Relaxed structures from a DFT study of interstitial Ti in ZrO2 (P21/c)

They can include metastable forms and reference structures, such as a clean host or a free molecule. Learned potentials proposed many of the starting structures, and made any amorphous part.

A periodic cell (O48TiZr24, charge +1, atomic moments summing to 0.8 μB), relaxed in r2SCAN:
73
Lattice="6.0144 -5.2253 -5.2696 6.0144 5.2253 -5.2696 3.4302 0 10.5104" pbc="T T T"
O 8.501 0.86 -7.072
Zr 10.225 -0.22 -6.771
Zr 7.305 -2.766 -6.382
Zr 7.333 2.384 -6.391
O 9.07 -1.762 -6.093
O 10.931 1.249 -5.355
O 11.419 -1.271 -5.164
O 6.273 -1.242 -5.215
O 6.315 3.986 -5.162
O 8.139 1.769 -4.477
O 8.061 -3.408 -4.375
Zr 9.913 2.773 -4.183
Zr 9.862 -2.365 -4.146
Zr 6.993 0.232 -3.797
Zr 12.096 0.203 -3.74
Zr 6.765 -5.003 -3.598
O 8.726 -0.794 -3.496
O 5.403 1.365 -2.79
O 5.241 -3.84 -2.684
O 10.527 1.334 -2.734
O 5.967 -1.408 -2.634
O 11.006 -1.36 -2.525
O 5.78 3.874 -2.498
O 7.646 -4.402 -1.771
O 2.548 0.84 -1.77
O 7.647 0.834 -1.81
O 12.841 0.854 -1.821
Zr 4.463 -0.233 -1.743
Zr 14.575 -0.212 -1.554
Zr 9.409 -0.217 -1.535
Zr 6.504 -2.831 -1.097
Zr 6.49 2.395 -1.097
O 8.272 -1.787 -0.861
O 8.218 3.448 -0.854
O 3.092 -1.703 -0.835
O 4.752 1.228 -0.094
O 10.054 1.265 -0.13
O 5.492 -1.296 0.042
O 10.568 -1.268 0.094
Ti 2.78 0.067 0.077
O 7.248 -3.481 0.829
O 7.173 1.754 0.801
O 12.383 1.756 0.792
Zr 8.977 -2.392 1.081
Zr 8.962 2.814 1.079
Zr 6.033 0.188 1.519
Zr 11.214 0.223 1.493
O 2.582 -0.913 1.816
O 7.794 -0.855 1.771
O 12.959 -0.845 1.776
O 7.819 4.353 1.792
O 9.664 -3.88 2.513
O 4.439 1.325 2.524
O 9.617 1.349 2.485
O 4.962 -1.347 2.716
O 10.114 -1.336 2.7
O 10.148 3.88 2.715
O 6.787 0.863 3.435
Zr 3.394 -0.224 3.75
Zr 8.53 -0.202 3.693
Zr 5.638 -2.843 4.146
Zr 5.629 2.392 4.155
O 7.371 -1.754 4.388
O 7.393 3.466 4.422
O 9.177 -3.936 5.141
O 9.218 1.284 5.11
O 4.063 1.249 5.154
O 4.525 -1.273 5.359
O 6.38 1.752 6.097
Zr 8.135 -2.413 6.296
Zr 8.106 2.841 6.328
Zr 5.194 0.201 6.768
O 6.969 -0.86 6.99

A periodic cell (O48TiZr24, charge +1, atomic moments summing to 0.8 μB), relaxed in r2SCAN:
73
Lattice="6.0144 -5.2253 -5.2696 6.0144 5.2253 -5.2696 3.4302 0 10.5104" pbc="T T T"
O 8.541 0.873 -7.126
Zr 10.292 -0.192 -6.88
Zr 7.34 -2.811 -6.387
Zr 7.345 2.37 -6.395
O 9.088 -1.723 -6.183
O 10.853 1.246 -5.385
O 11.538 -1.203 -5.277
O 6.271 -1.284 -5.17
O 6.255 3.945 -5.185
O 8.092 1.687 -4.485
Zr 10.006 -2.403 -4.437
O 8.162 -3.466 -4.34
Zr 9.808 2.793 -4.186
Zr 6.911 0.186 -3.756
Zr 12.09 0.221 -3.776
O 8.583 -1.006 -3.402
O 5.34 -3.9 -2.774
O 5.339 1.328 -2.798
O 10.499 1.303 -2.77
O 10.851 -1.46 -2.571
O 5.84 3.861 -2.593
O 5.77 -1.345 -2.533
Ti 8.786 -2.793 -2.325
O 7.695 0.887 -1.879
O 7.651 -4.424 -1.778
O 12.822 0.839 -1.838
O 2.493 0.863 -1.791
Zr 4.225 -0.237 -1.556
Zr 14.574 -0.23 -1.567
Zr 9.432 -0.127 -1.542
Zr 6.528 2.386 -1.187
Zr 6.377 -2.817 -1.065
O 8.27 3.404 -0.854
O 3.054 -1.762 -0.834
O 8.14 -1.637 -0.799
O 4.977 1.237 -0.208
O 10.098 1.305 -0.119
O 5.349 -1.279 0.106
O 10.537 -1.249 0.078
O 7.208 -3.469 0.811
O 7.232 1.736 0.788
O 12.419 1.736 0.782
Zr 8.975 -2.382 1.096
Zr 8.966 2.813 1.086
Zr 0.906 0.185 1.501
Zr 6.063 0.196 1.491
Zr 11.221 0.219 1.488
O 12.954 -0.871 1.733
O 2.615 -0.923 1.808
O 7.787 -0.877 1.791
O 7.784 4.339 1.789
O 4.428 1.25 2.443
O 9.627 -3.886 2.465
O 9.625 1.327 2.486
O 4.985 -1.414 2.71
O 10.118 -1.36 2.717
O 10.117 3.869 2.709
O 6.784 0.842 3.414
Zr 3.426 -0.336 3.708
Zr 8.542 -0.218 3.703
Zr 5.668 -2.845 4.138
Zr 5.66 2.385 4.129
O 7.381 -1.754 4.418
O 7.369 3.467 4.397
O 3.913 1.37 4.972
O 9.247 -3.96 5.12
O 9.184 1.256 5.102
O 4.546 -1.23 5.357
O 6.318 1.745 6.049
Zr 8.118 -2.398 6.34
Zr 8.113 2.815 6.321
Zr 5.195 0.206 6.779
O 6.901 -0.873 7.042

A periodic cell (O48TiZr24), relaxed in r2SCAN:
73
Lattice="6.0144 -5.2253 -5.2696 6.0144 5.2253 -5.2696 3.4302 0 10.5104" pbc="T T T"
Zr 10.448 -0.199 -7.014
O 8.65 0.9 -6.979
Zr 7.383 -2.777 -6.367
Zr 7.395 2.414 -6.37
O 9.018 -1.586 -6.001
O 10.964 1.391 -5.468
O 6.219 -1.263 -5.153
O 11.287 -1.129 -5.18
O 6.3 3.989 -5.204
Ti 9.4 0.223 -4.783
O 8.147 -3.496 -4.5
O 8.086 1.855 -4.351
Zr 9.879 -2.461 -4.169
Zr 12.135 0.258 -3.772
Zr 6.872 0.216 -3.712
O 8.583 -0.991 -3.37
O 10.357 1.221 -2.962
O 5.449 -3.848 -2.828
O 5.302 1.382 -2.731
O 5.991 3.84 -2.612
O 10.996 -1.355 -2.525
O 5.811 -1.331 -2.515
O 7.718 -4.318 -1.831
O 2.551 0.942 -1.834
O 7.668 0.865 -1.795
O 12.789 0.887 -1.834
Zr 14.591 -0.193 -1.566
Zr 4.277 -0.164 -1.541
Zr 9.436 -0.224 -1.512
Zr 6.534 -2.791 -1.125
Zr 6.541 2.4 -1.131
O 3.08 -1.67 -0.811
O 8.263 -1.713 -0.801
O 8.247 3.519 -0.82
O 10.098 1.296 -0.156
O 4.953 1.326 -0.121
O 5.463 -1.165 0.082
O 10.594 -1.232 0.11
O 7.271 -3.427 0.805
O 7.27 1.79 0.818
O 12.409 1.763 0.828
Zr 9.017 -2.373 1.093
Zr 3.874 -2.272 1.065
Zr 9.024 2.861 1.09
Zr 0.972 0.233 1.471
Zr 6.127 0.247 1.519
Zr 11.249 0.22 1.52
O 12.973 -0.895 1.735
O 2.719 -0.767 1.809
O 7.844 -0.843 1.808
O 7.832 4.373 1.789
O 9.652 -3.858 2.486
O 4.552 1.319 2.533
O 9.709 1.357 2.502
O 5.013 -1.383 2.738
O 10.167 -1.311 2.726
O 10.152 3.898 2.719
O 6.87 0.895 3.435
Zr 3.419 -0.186 3.733
Zr 8.584 -0.198 3.725
Zr 5.671 2.409 4.14
Zr 5.671 -2.797 4.167
O 7.364 -1.721 4.43
O 7.401 3.504 4.398
O 9.223 -3.929 5.093
O 4.082 1.304 5.14
O 9.215 1.301 5.109
O 4.569 -1.238 5.366
O 6.423 1.751 6.041
Zr 8.131 -2.367 6.348
Zr 8.183 2.815 6.297
Zr 5.229 0.259 6.775
O 6.945 -0.843 7.06

A periodic cell (O48TiZr24), relaxed in r2SCAN:
73
Lattice="6.0144 -5.2253 -5.2696 6.0144 5.2253 -5.2696 3.4302 0 10.5104" pbc="T T T"
O 8.594 0.924 -7.128
Zr 10.36 -0.22 -6.951
Zr 7.356 -2.819 -6.373
Zr 7.363 2.365 -6.393
O 8.944 -1.537 -5.928
O 10.952 1.335 -5.461
O 6.194 -1.306 -5.151
O 11.298 -1.208 -5.183
O 6.268 3.925 -5.183
O 8.132 -3.614 -4.558
Ti 9.606 0.074 -4.485
O 8.155 1.656 -4.415
Zr 9.821 -2.536 -4.18
Zr 12.178 0.228 -3.762
Zr 6.846 0.148 -3.709
O 8.443 -1.139 -3.291
O 10.444 1.271 -2.865
O 5.395 -3.898 -2.828
O 5.298 1.329 -2.753
O 10.901 -1.337 -2.573
O 5.894 3.823 -2.589
O 5.76 -1.368 -2.512
O 7.704 -4.333 -1.863
O 2.562 0.953 -1.882
O 7.649 0.863 -1.824
O 12.836 0.858 -1.839
Zr 14.59 -0.244 -1.558
Zr 9.369 -0.261 -1.508
Zr 4.234 -0.216 -1.544
Zr 6.514 -2.831 -1.131
Zr 6.494 2.383 -1.122
O 3.035 -1.703 -0.794
O 8.204 -1.725 -0.751
O 8.204 3.496 -0.814
O 4.928 1.267 -0.136
O 10.064 1.254 -0.143
O 10.569 -1.289 0.093
O 5.421 -1.226 0.087
O 7.284 -3.475 0.778
O 7.248 1.736 0.797
O 12.395 1.691 0.762
Zr 9 -2.406 1.097
Zr 3.866 -2.33 1.074
Zr 9.003 2.806 1.079
Zr 0.925 0.18 1.485
Zr 6.1 0.208 1.514
Zr 11.213 0.194 1.506
O 12.906 -0.973 1.778
O 2.644 -0.889 1.832
O 7.803 -0.89 1.817
O 7.832 4.297 1.814
O 9.643 -3.906 2.483
O 4.525 1.286 2.534
O 9.65 1.319 2.493
O 4.981 -1.38 2.73
O 10.124 -1.347 2.728
O 10.156 3.855 2.722
O 6.845 0.881 3.419
Zr 3.394 -0.233 3.729
Zr 8.536 -0.237 3.723
Zr 5.629 -2.863 4.126
Zr 5.628 2.39 4.12
O 7.323 -1.751 4.422
O 7.359 3.48 4.41
O 9.208 -3.971 5.088
O 4.054 1.265 5.129
O 9.223 1.25 5.111
O 4.54 -1.285 5.352
O 6.401 1.69 5.997
Zr 8.084 -2.422 6.333
Zr 8.124 2.785 6.308
Zr 5.201 0.216 6.753
O 6.901 -0.906 7.06

A periodic cell (O48TiZr24, charge -2), relaxed in r2SCAN:
73
Lattice="6.0144 -5.2253 -5.2696 6.0144 5.2253 -5.2696 3.4302 0 10.5104" pbc="T T T"
O 8.55 0.873 -7.076
Zr 10.276 -0.19 -6.801
Zr 7.382 -2.834 -6.402
Zr 7.335 2.39 -6.343
O 9.194 -1.798 -6.142
O 10.915 1.276 -5.37
O 6.541 -1.316 -5.28
O 6.325 4.03 -5.155
O 11.445 -1.247 -5.145
O 8.157 -3.504 -4.449
O 8.055 1.755 -4.44
Zr 9.863 -2.377 -4.17
Zr 4.81 -2.302 -4.196
Zr 9.803 2.822 -4.158
Zr 6.82 0.165 -3.779
Zr 12.069 0.246 -3.731
O 8.655 -0.893 -3.471
O 5.175 1.281 -2.853
O 10.481 1.364 -2.76
O 5.41 -3.864 -2.704
O 5.845 -1.338 -2.48
O 10.985 -1.349 -2.54
O 5.861 3.86 -2.511
O 7.714 -4.33 -1.805
O 2.478 0.8 -1.774
O 7.62 0.883 -1.843
O 12.805 0.918 -1.803
Zr 9.397 -0.206 -1.574
Zr 4.22 -0.233 -1.512
Zr 14.556 -0.172 -1.514
Zr 6.501 -2.833 -1.087
Zr 6.489 2.392 -1.113
O 3.072 -1.765 -0.797
O 8.21 -1.706 -0.839
O 8.176 3.491 -0.821
O 10.072 1.294 -0.161
O 4.93 1.252 -0.121
O 10.557 -1.211 0.03
O 5.385 -1.265 0.142
O 7.226 -3.461 0.822
O 7.227 1.736 0.823
O 12.433 1.824 0.783
Zr 9.035 -2.394 1.055
Zr 8.933 2.844 1.111
Zr 11.288 0.271 1.437
Zr 6.077 0.194 1.542
Zr 0.932 0.256 1.549
O 2.666 -0.87 1.845
O 7.821 -0.876 1.766
O 13.05 -0.699 1.753
O 7.777 4.392 1.817
O 9.73 1.377 2.437
O 4.536 1.326 2.538
O 9.508 -3.822 2.569
O 10.316 -1.39 2.592
O 5.021 -1.323 2.761
O 10.04 3.871 2.772
Zr 8.768 -0.219 3.537
O 6.975 0.914 3.509
Zr 3.423 -0.212 3.759
Zr 5.648 -2.769 4.198
Zr 5.631 2.366 4.209
O 7.362 3.523 4.447
O 7.37 -1.573 4.498
O 9.128 1.322 5.109
O 9.219 -3.939 5.174
O 3.915 1.319 5.155
O 4.407 -1.306 5.395
Ti 7.373 0.294 5.599
O 6.271 1.948 6.229
Zr 8.139 2.939 6.339
Zr 5.055 0.213 6.828
O 6.801 -0.944 7.12

A periodic cell (O96TiZr48, charge +4), relaxed in r2SCAN:
145
Lattice="-4.2916 10.4506 -5.2504 -4.2916 -10.4506 -5.2504 -6.8758 0 10.5295" pbc="T T T"
Zr -7.769 0.105 -8.968
Ti -6.824 2.883 -7.991
O -8.774 -1.347 -7.762
O -6.924 1.109 -7.133
O -6.927 -4.36 -7.037
Zr -10.433 -0.289 -6.773
Zr -8.117 -2.841 -6.326
O -6.345 3.409 -6.235
O -6.424 -1.654 -6.052
Zr -8.449 2.255 -6.004
O -4.545 -3.913 -5.373
O -4.551 1.284 -5.378
O -4.47 -9.188 -5.32
O -4.512 6.51 -5.347
O -9.863 1.139 -5.21
O -9.205 -1.31 -5.122
O -7.34 -3.505 -4.42
O -7.386 1.667 -4.416
O -7.346 6.931 -4.443
Zr -5.675 -7.68 -4.18
Zr -5.642 -2.369 -4.154
Zr -10.78 -2.418 -4.122
Zr -5.584 2.8 -4.135
Zr -5.65 8.029 -4.148
Zr -3.435 -4.867 -3.797
Zr -8.53 -5.026 -3.717
Zr -3.374 0.213 -3.73
Zr -8.532 5.432 -3.694
Zr -3.368 5.45 -3.708
Zr -8.584 0.106 -3.617
O -6.808 4.308 -3.498
O -6.693 -6.094 -3.392
O -11.956 -0.853 -3.417
O -6.822 -0.902 -3.402
O -5.028 -9.15 -2.651
O -10.08 -3.892 -2.716
O -4.96 -3.925 -2.734
O -10.112 1.345 -2.674
O -4.97 1.335 -2.743
O -4.961 6.564 -2.726
O -4.207 -6.753 -2.54
O -9.649 -1.361 -2.475
O -4.475 -1.376 -2.517
O -9.647 3.882 -2.509
O -4.472 3.864 -2.525
O -2.605 -4.381 -1.848
O -7.773 0.822 -1.771
O -2.641 0.858 -1.799
O -7.785 6.066 -1.802
O -7.803 -4.398 -1.745
O -12.957 0.877 -1.713
Zr -6.131 -5.419 -1.477
Zr -6.029 -0.256 -1.496
Zr -11.228 -0.216 -1.502
Zr -6.03 5.007 -1.525
Zr -3.806 -2.849 -1.092
Zr -8.881 2.396 -1.141
Zr -3.833 2.379 -1.103
Zr -8.987 7.606 -1.086
Zr -8.987 -2.825 -1.049
O -7.202 -7.033 -0.787
O -7.234 -1.77 -0.8
O -2.084 -1.764 -0.822
O -12.393 -1.732 -0.777
O -7.165 3.448 -0.843
O -12.328 3.467 -0.786
O -2.065 3.451 -0.812
O -7.243 8.643 -0.806
O -5.384 -3.989 -0.094
O -10.567 -3.939 -0.079
O -5.389 1.247 -0.098
O -10.498 1.273 -0.111
O -10.556 6.499 -0.071
O -5.386 6.467 -0.09
O -10.067 -6.483 0.135
O -4.937 -6.537 0.142
O -10.07 -1.257 0.142
O -4.902 -1.3 0.124
O -4.867 3.948 0.128
O -9.936 4.008 0.073
O -3.074 1.716 0.829
O -8.238 1.79 0.844
O -8.222 6.987 0.845
O -8.298 -8.671 0.904
O -13.383 -3.452 0.869
O -8.232 -3.477 0.855
O -13.372 1.863 0.98
Zr -11.319 2.818 0.965
Zr -11.652 -2.376 1.136
Zr -6.487 -2.409 1.12
Zr -6.466 2.829 1.122
Zr -6.605 -7.62 1.223
Zr -9.442 -4.982 1.549
Zr -9.356 0.206 1.549
Zr -4.284 0.193 1.541
Zr -9.344 5.468 1.563
O -7.698 -6.053 1.836
O -7.655 -0.863 1.817
O -2.543 -0.904 1.818
O -12.858 -0.81 1.847
O -12.778 4.292 1.808
O -7.625 4.377 1.818
O -10.991 -3.854 2.547
O -5.824 -3.888 2.537
O -5.839 1.344 2.531
O -10.994 1.398 2.517
O -10.974 6.575 2.553
O -10.464 3.914 2.718
O -10.49 -6.563 2.774
O -5.349 -1.355 2.756
O -10.526 -1.305 2.766
O -5.307 3.872 2.758
O -10.492 9.11 2.769
O -8.67 -4.348 3.482
O -3.543 0.832 3.483
O -8.669 0.86 3.469
O -8.635 6.107 3.478
Zr -6.916 -5.392 3.73
Zr -12.078 -5.437 3.756
Zr -12.056 -0.199 3.759
Zr -6.91 -0.211 3.755
Zr -6.894 5.008 3.753
Zr -11.973 5.123 3.776
Zr -9.833 -8.012 4.154
Zr -9.826 -2.795 4.152
Zr -9.813 2.407 4.167
Zr -4.7 2.386 4.175
Zr -9.804 7.64 4.183
O -8.095 -1.734 4.455
O -8.1 3.49 4.452
O -6.274 1.264 5.168
O -10.901 -6.464 5.415
O -10.934 -1.25 5.378
O -5.765 -1.267 5.388
O -10.965 3.975 5.375
O -10.949 9.167 5.386
O -9.066 -3.474 6.08
O -9.103 1.762 6.095
Zr -7.324 -2.374 6.372
Zr -7.35 2.828 6.374
Zr -5.133 0.205 6.819
O -8.521 -0.862 7.082
O -8.521 4.366 7.092
O -6.692 1.357 7.813
Zr -7.79 -0.222 8.998

A periodic cell (O96TiZr48, charge +2), relaxed in r2SCAN:
145
Lattice="-4.2916 10.4506 -5.2504 -4.2916 -10.4506 -5.2504 -6.8758 0 10.5295" pbc="T T T"
Zr -7.685 0.224 -8.979
O -8.769 -1.333 -7.76
O -6.938 0.879 -7.059
O -6.925 -4.348 -7.048
Zr -10.355 -0.22 -6.773
Zr -8.125 -2.826 -6.346
Zr -8.117 2.396 -6.337
O -6.31 -6.968 -6.058
O -6.389 -1.73 -6.07
O -6.372 3.481 -6.109
O -4.526 -9.17 -5.359
O -9.691 1.265 -5.355
O -4.535 1.275 -5.363
O -4.542 6.495 -5.361
O -4.559 -3.927 -5.338
O -9.222 -1.269 -5.132
O -7.389 -3.457 -4.412
O -7.366 1.758 -4.426
O -7.359 7.005 -4.408
Zr -5.616 2.826 -4.154
Zr -5.634 -7.623 -4.15
Zr -10.789 -2.407 -4.142
Zr -5.667 -2.361 -4.142
Zr -5.613 8.071 -4.14
Zr -8.489 5.442 -3.758
Zr -8.55 -5.004 -3.718
Zr -8.553 0.215 -3.722
Zr -3.393 0.236 -3.711
Zr -3.391 5.446 -3.72
O -6.782 -6.051 -3.45
Zr -3.616 -4.971 -3.544
O -6.761 4.385 -3.473
O -11.966 -0.88 -3.44
O -6.809 -0.839 -3.441
O -4.967 -9.095 -2.733
O -10.138 -3.882 -2.73
O -5.088 -3.796 -2.66
O -10.128 1.323 -2.723
O -4.963 1.362 -2.727
O -4.961 6.58 -2.729
O -9.533 3.813 -2.564
O -4.519 -6.57 -2.496
O -9.636 -1.356 -2.507
O -4.474 -1.314 -2.509
O -4.459 3.885 -2.506
O -7.844 -4.385 -1.759
O -2.679 -4.364 -1.767
O -7.792 0.847 -1.795
O -12.943 0.854 -1.788
O -2.629 0.887 -1.797
O -7.814 6.056 -1.785
Zr -6.122 -5.441 -1.469
Zr -11.208 -0.233 -1.523
Zr -6.051 -0.209 -1.512
Zr -6.049 5.007 -1.518
Zr -8.985 -2.821 -1.082
Zr -3.838 -2.785 -1.062
Zr -8.938 2.37 -1.093
Zr -3.807 2.412 -1.094
Zr -8.966 7.62 -1.086
O -7.248 -6.999 -0.821
O -12.388 -1.759 -0.813
O -7.235 -1.753 -0.809
O -2.086 -1.735 -0.815
O -7.211 3.461 -0.824
O -7.246 8.684 -0.83
O -10.554 -3.962 -0.093
O -5.396 -3.959 -0.081
O -10.542 1.256 -0.089
O -5.369 1.273 -0.104
O -5.41 6.49 -0.106
O -10.06 -6.491 0.122
O -4.918 -6.491 0.102
O -10.067 -1.271 0.128
O -4.912 -1.261 0.124
O -10.041 3.93 0.105
O -4.895 3.963 0.119
O -8.228 -8.71 0.836
O -13.384 -3.475 0.843
O -8.209 1.733 0.833
O -13.355 1.757 0.845
O -3.059 1.775 0.849
O -8.271 6.97 0.828
O -8.231 -3.477 0.87
Zr -6.478 -7.657 1.087
Zr -11.657 -2.389 1.109
Zr -6.486 -2.396 1.106
Zr -11.562 2.709 1.128
Zr -6.475 2.83 1.109
Zr -9.418 -5.02 1.51
Zr -9.372 0.199 1.54
Zr -4.247 0.222 1.541
Zr -9.409 5.422 1.547
O -7.637 -6.08 1.788
O -12.827 -0.856 1.823
O -7.665 -0.878 1.826
O -2.508 -0.851 1.805
O -12.773 4.408 1.753
O -7.674 4.352 1.81
O -10.957 -3.856 2.539
O -5.796 -3.883 2.515
O -10.96 1.319 2.544
O -5.834 1.335 2.524
O -10.997 6.569 2.543
O -10.479 -6.567 2.743
O -5.343 -1.354 2.75
O -10.516 -1.315 2.748
O -5.347 3.872 2.742
O -10.521 3.86 2.754
O -10.497 9.108 2.758
O -8.697 -4.392 3.533
O -8.652 0.858 3.47
O -3.511 0.857 3.462
O -8.671 6.076 3.463
Zr -6.724 -5.469 3.591
Zr -12.067 -5.414 3.738
Zr -6.917 -0.222 3.744
Zr -6.919 5.008 3.732
Zr -12.104 -0.194 3.753
Zr -12.058 5.024 3.781
Zr -9.856 -8.091 4.145
Zr -9.914 -2.703 4.163
Zr -9.821 2.392 4.184
Zr -4.699 2.382 4.156
Zr -9.834 7.618 4.171
O -8.079 -6.992 4.411
O -8.095 3.478 4.45
O -8.125 -1.753 4.454
O -6.368 -4.005 5.17
O -6.263 1.261 5.157
Ti -8.663 -5.258 5.263
O -10.755 -6.427 5.357
O -10.933 -1.253 5.384
O -5.786 -1.279 5.377
O -10.925 3.967 5.385
O -10.924 9.192 5.386
O -9.094 -3.501 6.114
O -9.087 1.758 6.106
Zr -7.329 -2.365 6.394
Zr -7.35 2.835 6.371
Zr -5.108 0.217 6.789
O -8.544 -0.873 7.087
O -8.516 4.376 7.081
O -6.691 1.342 7.784
Zr -7.784 -0.219 9.006

A periodic cell (O96TiZr48), relaxed in r2SCAN:
145
Lattice="-4.2916 10.4506 -5.2504 -4.2916 -10.4506 -5.2504 -6.8758 0 10.5295" pbc="T T T"
Zr -7.845 0.237 -8.836
O -8.835 -1.351 -7.746
O -6.917 -4.34 -7.075
O -6.977 0.865 -6.992
Zr -10.394 -0.209 -6.741
Zr -8.111 -2.834 -6.359
Zr -8.129 2.432 -6.327
O -6.39 -1.746 -6.06
O -6.371 3.492 -6.077
O -4.54 -3.945 -5.364
O -4.541 1.268 -5.366
O -4.532 6.507 -5.374
O -4.602 -9.148 -5.337
O -9.684 1.266 -5.339
O -9.2 -1.263 -5.172
O -7.373 -3.476 -4.425
O -7.355 1.786 -4.41
O -7.358 6.99 -4.411
Zr -5.641 -7.6 -4.152
Zr -10.748 -2.437 -4.187
Zr -5.631 8.066 -4.152
Zr -5.622 -2.404 -4.149
Zr -5.604 2.847 -4.15
Zr -8.485 0.217 -3.771
Zr -8.544 -5.029 -3.73
Zr -3.39 -4.989 -3.725
Zr -3.39 0.218 -3.724
Zr -8.542 5.45 -3.717
Zr -3.364 5.467 -3.743
O -11.918 -0.887 -3.484
O -6.753 -0.83 -3.482
O -6.799 4.372 -3.455
O -6.804 -6.083 -3.449
O -10.065 1.353 -2.754
O -4.956 6.573 -2.75
O -5.073 -9.031 -2.665
O -10.125 -3.922 -2.748
O -4.967 -3.872 -2.732
O -4.959 1.353 -2.737
O -9.509 -1.438 -2.621
O -4.464 -6.541 -2.516
O -4.462 -1.343 -2.511
O -9.634 3.878 -2.505
O -4.477 3.888 -2.514
O -7.783 -4.411 -1.814
O -2.637 -4.34 -1.797
O -7.812 0.82 -1.79
O -12.878 0.853 -1.753
O -2.635 0.877 -1.803
O -7.797 6.084 -1.799
Zr -10.995 -0.247 -1.684
Zr -6.049 -5.444 -1.52
Zr -6.054 -0.224 -1.521
Zr -6.062 4.998 -1.537
Zr -8.942 -2.87 -1.121
Zr -3.819 -2.82 -1.094
Zr -8.982 2.385 -1.081
Zr -3.825 2.4 -1.098
Zr -8.989 7.618 -1.102
O -7.166 -1.811 -0.863
O -7.234 -6.987 -0.814
O -12.378 -1.697 -0.817
O -2.061 -1.741 -0.819
O -7.253 3.453 -0.842
O -2.103 3.506 -0.826
O -7.241 8.677 -0.84
O -10.528 -3.988 -0.105
O -5.373 -3.967 -0.107
O -10.713 1.254 -0.085
O -5.415 1.263 -0.112
O -10.558 6.504 -0.098
O -5.389 6.485 -0.13
O -9.862 -1.332 0.009
O -10.064 -6.511 0.132
O -4.913 -6.493 0.121
O -4.897 -1.262 0.123
Ti -12.681 0.064 0.147
O -4.946 3.949 0.114
O -10.058 3.98 0.114
O -13.341 -3.487 0.8
O -8.193 -3.522 0.815
O -8.298 1.745 0.816
O -3.102 1.773 0.834
O -8.214 6.954 0.81
O -8.22 -8.713 0.853
O -13.433 1.843 0.934
Zr -6.489 -7.614 1.106
Zr -11.556 -2.377 1.072
Zr -6.496 -2.392 1.101
Zr -6.524 2.81 1.102
Zr -11.627 2.881 1.136
Zr -9.399 -5.013 1.54
Zr -9.489 0.166 1.51
Zr -4.263 0.224 1.526
Zr -9.398 5.456 1.53
O -7.672 -6.107 1.826
O -7.692 -0.887 1.802
O -2.506 -0.826 1.79
O -7.683 4.339 1.811
O -12.808 4.415 1.828
O -12.961 -0.944 1.888
O -10.946 -3.881 2.546
O -5.827 -3.882 2.52
O -11.05 1.332 2.529
O -5.858 1.343 2.515
O -10.972 6.579 2.534
O -5.357 -1.344 2.743
O -5.351 3.861 2.743
O -10.502 -6.577 2.757
O -10.503 -1.334 2.751
O -10.491 3.88 2.756
O -10.474 9.113 2.758
O -8.681 0.867 3.436
O -8.63 6.114 3.441
O -8.64 -4.353 3.465
O -3.553 0.843 3.478
Zr -12.068 -5.428 3.74
Zr -6.918 -5.445 3.738
Zr -6.942 -0.214 3.717
Zr -6.913 4.995 3.736
Zr -12.093 -0.224 3.774
Zr -12.075 5.016 3.752
Zr -9.87 -8.023 4.197
Zr -9.836 -2.833 4.166
Zr -9.835 2.382 4.16
Zr -4.696 2.395 4.166
Zr -9.844 7.597 4.164
O -8.104 -1.736 4.449
O -8.101 3.474 4.446
O -8.113 -6.966 4.46
O -6.262 1.259 5.16
O -10.934 -6.47 5.378
O -10.934 -1.262 5.382
O -5.767 -1.264 5.378
O -10.916 3.97 5.384
O -10.868 9.211 5.38
O -9.093 -3.455 6.097
O -9.084 1.74 6.087
Zr -7.35 -2.382 6.369
Zr -7.348 2.823 6.371
Zr -5.099 0.202 6.786
O -8.519 -0.855 7.085
O -8.521 4.356 7.072
O -6.659 1.335 7.805
Zr -7.769 -0.201 9.008
